Relaxed structures: BaSrAl2Ga2O8

Biaxial strain was applied to BaSrAl2Ga2O8 in the (0001) plane. Positive strain is tensile. The atoms and the rest of the lattice relaxed, so that the only stress is the imposed one.

BaSrAl2Ga2O8 (P-3), relaxed in r2SCAN+SOC (our DFT code):
{"group": "P-3", "cell": {"a": 5.323, "c": 8.015}, "sites": [["Al", "2d", "1/3", "2/3", 0.7774], ["Ba", "1a", 0, 0, 0], ["Ga", "2d", "1/3", "2/3", 0.2231], ["O", "2d", "1/3", "2/3", 0.9947], ["O", "6g", 0.0102, 0.6514, 0.7109], ["Sr", "1b", 0, 0, 0.5]]}

BaSrAl2Ga2O8 (P-3), relaxed in WC (SIESTA):
{"group": "P-3", "cell": {"a": 5.311, "c": 8.076}, "sites": [["Al", "2d", "1/3", "2/3", 0.7784], ["Ba", "1a", 0, 0, 0], ["Ga", "2d", "1/3", "2/3", 0.2238], ["O", "2d", "1/3", "2/3", 0.9955], ["O", "6g", 0.0107, 0.6604, 0.7107], ["Sr", "1b", 0, 0, 0.5]]}

BaSrAl2Ga2O8 (P-3), -0.5% biaxial strain in the (0001) plane, relaxed in r2SCAN (our DFT code):
{"group": "P-3", "cell": {"a": 5.297, "c": 8.046}, "sites": [["Al", "2d", "1/3", "2/3", 0.7781], ["Ba", "1a", 0, 0, 0], ["Ga", "2d", "1/3", "2/3", 0.2222], ["O", "2d", "1/3", "2/3", 0.9946], ["O", "6g", 0.0102, 0.653, 0.7114], ["Sr", "1b", 0, 0, 0.5]]}

BaSrAl2Ga2O8 (P-3), -0.5% biaxial strain in the (0001) plane, relaxed in PBEsol (our DFT code):
{"group": "P-3", "cell": {"a": 5.279, "c": 8.048}, "sites": [["Al", "2d", "1/3", "2/3", 0.7781], ["Ba", "1a", 0, 0, 0], ["Ga", "2d", "1/3", "2/3", 0.2226], ["O", "2d", "1/3", "2/3", 0.9949], ["O", "6g", 0.0102, 0.6573, 0.7109], ["Sr", "1b", 0, 0, 0.5]]}

BaSrAl2Ga2O8 (P-3), -0.5% biaxial strain in the (0001) plane, relaxed in r2SCAN+SOC (our DFT code):
{"group": "P-3", "cell": {"a": 5.297, "c": 8.047}, "sites": [["Al", "2d", "1/3", "2/3", 0.7781], ["Ba", "1a", 0, 0, 0], ["Ga", "2d", "1/3", "2/3", 0.2222], ["O", "2d", "1/3", "2/3", 0.9946], ["O", "6g", 0.0102, 0.653, 0.7115], ["Sr", "1b", 0, 0, 0.5]]}

BaSrAl2Ga2O8 (P-3), -0.5% biaxial strain in the (0001) plane, relaxed in WC (SIESTA):
{"group": "P-3", "cell": {"a": 5.284, "c": 8.109}, "sites": [["Al", "2d", "1/3", "2/3", 0.7791], ["Ba", "1a", 0, 0, 0], ["Ga", "2d", "1/3", "2/3", 0.2228], ["O", "2d", "1/3", "2/3", 0.9954], ["O", "6g", 0.0107, 0.662, 0.7113], ["Sr", "1b", 0, 0, 0.5]]}

BaSrAl2Ga2O8 (P-3), +0.5% biaxial strain in the (0001) plane, relaxed in r2SCAN (our DFT code):
{"group": "P-3", "cell": {"a": 5.35, "c": 7.984}, "sites": [["Al", "2d", "1/3", "2/3", 0.7768], ["Ba", "1a", 0, 0, 0], ["Ga", "2d", "1/3", "2/3", 0.224], ["O", "2d", "1/3", "2/3", 0.9948], ["O", "6g", 0.0102, 0.6498, 0.7103], ["Sr", "1b", 0, 0, 0.5]]}

BaSrAl2Ga2O8 (P-3), +0.5% biaxial strain in the (0001) plane, relaxed in PBEsol (our DFT code):
{"group": "P-3", "cell": {"a": 5.332, "c": 7.985}, "sites": [["Al", "2d", "1/3", "2/3", 0.7768], ["Ba", "1a", 0, 0, 0], ["Ga", "2d", "1/3", "2/3", 0.2244], ["O", "2d", "1/3", "2/3", 0.9951], ["O", "6g", 0.0101, 0.6541, 0.7097], ["Sr", "1b", 0, 0, 0.5]]}

BaSrAl2Ga2O8 (P-3), +0.5% biaxial strain in the (0001) plane, relaxed in r2SCAN+SOC (our DFT code):
{"group": "P-3", "cell": {"a": 5.35, "c": 7.984}, "sites": [["Al", "2d", "1/3", "2/3", 0.7768], ["Ba", "1a", 0, 0, 0], ["Ga", "2d", "1/3", "2/3", 0.224], ["O", "2d", "1/3", "2/3", 0.9948], ["O", "6g", 0.0101, 0.6498, 0.7103], ["Sr", "1b", 0, 0, 0.5]]}

BaSrAl2Ga2O8 (P-3), +0.5% biaxial strain in the (0001) plane, relaxed in WC (SIESTA):
{"group": "P-3", "cell": {"a": 5.338, "c": 8.046}, "sites": [["Al", "2d", "1/3", "2/3", 0.7777], ["Ba", "1a", 0, 0, 0], ["Ga", "2d", "1/3", "2/3", 0.2246], ["O", "2d", "1/3", "2/3", 0.9956], ["O", "6g", 0.0107, 0.6589, 0.7101], ["Sr", "1b", 0, 0, 0.5]]}

BaSrAl2Ga2O8 (P-3), +1% biaxial strain in the (0001) plane, relaxed in r2SCAN (our DFT code):
{"group": "P-3", "cell": {"a": 5.377, "c": 7.954}, "sites": [["Al", "2d", "1/3", "2/3", 0.7761], ["Ba", "1a", 0, 0, 0], ["Ga", "2d", "1/3", "2/3", 0.2249], ["O", "2d", "1/3", "2/3", 0.995], ["O", "6g", 0.0101, 0.6483, 0.7097], ["Sr", "1b", 0, 0, 0.5]]}

BaSrAl2Ga2O8 (P-3), +1% biaxial strain in the (0001) plane, relaxed in PBEsol (our DFT code):
{"group": "P-3", "cell": {"a": 5.359, "c": 7.954}, "sites": [["Al", "2d", "1/3", "2/3", 0.7761], ["Ba", "1a", 0, 0, 0], ["Ga", "2d", "1/3", "2/3", 0.2253], ["O", "2d", "1/3", "2/3", 0.9952], ["O", "6g", 0.0101, 0.6526, 0.7092], ["Sr", "1b", 0, 0, 0.5]]}

BaSrAl2Ga2O8 (P-3), +1% biaxial strain in the (0001) plane, relaxed in r2SCAN+SOC (our DFT code):
{"group": "P-3", "cell": {"a": 5.377, "c": 7.954}, "sites": [["Al", "2d", "1/3", "2/3", 0.7761], ["Ba", "1a", 0, 0, 0], ["Ga", "2d", "1/3", "2/3", 0.2249], ["O", "2d", "1/3", "2/3", 0.995], ["O", "6g", 0.0101, 0.6483, 0.7098], ["Sr", "1b", 0, 0, 0.5]]}

BaSrAl2Ga2O8 (P-3), +1% biaxial strain in the (0001) plane, relaxed in WC (SIESTA):
{"group": "P-3", "cell": {"a": 5.364, "c": 8.014}, "sites": [["Al", "2d", "1/3", "2/3", 0.7771], ["Ba", "1a", 0, 0, 0], ["Ga", "2d", "1/3", "2/3", 0.2256], ["O", "2d", "1/3", "2/3", 0.9958], ["O", "6g", 0.0107, 0.6574, 0.7095], ["Sr", "1b", 0, 0, 0.5]]}

BaSrAl2Ga2O8 (P-3), +1% biaxial strain in the (0001) plane, other dimensions held, relaxed in r2SCAN (our DFT code):
{"group": "P-3", "cell": {"a": 5.377, "c": 8.016}, "sites": [["Al", "2d", "1/3", "2/3", 0.7774], ["Ba", "1a", 0, 0, 0], ["Ga", "2d", "1/3", "2/3", 0.2234], ["O", "2d", "1/3", "2/3", 0.9949], ["O", "6g", 0.0101, 0.6484, 0.7111], ["Sr", "1b", 0, 0, 0.5]]}

BaSrAl2Ga2O8 (P-3), +1% biaxial strain in the (0001) plane, other dimensions held, relaxed in PBEsol (our DFT code):
{"group": "P-3", "cell": {"a": 5.359, "c": 8.016}, "sites": [["Al", "2d", "1/3", "2/3", 0.7773], ["Ba", "1a", 0, 0, 0], ["Ga", "2d", "1/3", "2/3", 0.2238], ["O", "2d", "1/3", "2/3", 0.9951], ["O", "6g", 0.01, 0.6527, 0.7105], ["Sr", "1b", 0, 0, 0.5]]}

BaSrAl2Ga2O8 (P-3), +1% biaxial strain in the (0001) plane, other dimensions held, relaxed in r2SCAN+SOC (our DFT code):
{"group": "P-3", "cell": {"a": 5.377, "c": 8.015}, "sites": [["Al", "2d", "1/3", "2/3", 0.7774], ["Ba", "1a", 0, 0, 0], ["Ga", "2d", "1/3", "2/3", 0.2234], ["O", "2d", "1/3", "2/3", 0.9949], ["O", "6g", 0.0101, 0.6484, 0.7111], ["Sr", "1b", 0, 0, 0.5]]}

BaSrAl2Ga2O8 (P-3), +1% biaxial strain in the (0001) plane, other dimensions held, relaxed in WC (SIESTA):
{"group": "P-3", "cell": {"a": 5.364, "c": 8.078}, "sites": [["Al", "2d", "1/3", "2/3", 0.7783], ["Ba", "1a", 0, 0, 0], ["Ga", "2d", "1/3", "2/3", 0.2241], ["O", "2d", "1/3", "2/3", 0.9957], ["O", "6g", 0.0106, 0.6577, 0.7108], ["Sr", "1b", 0, 0, 0.5]]}
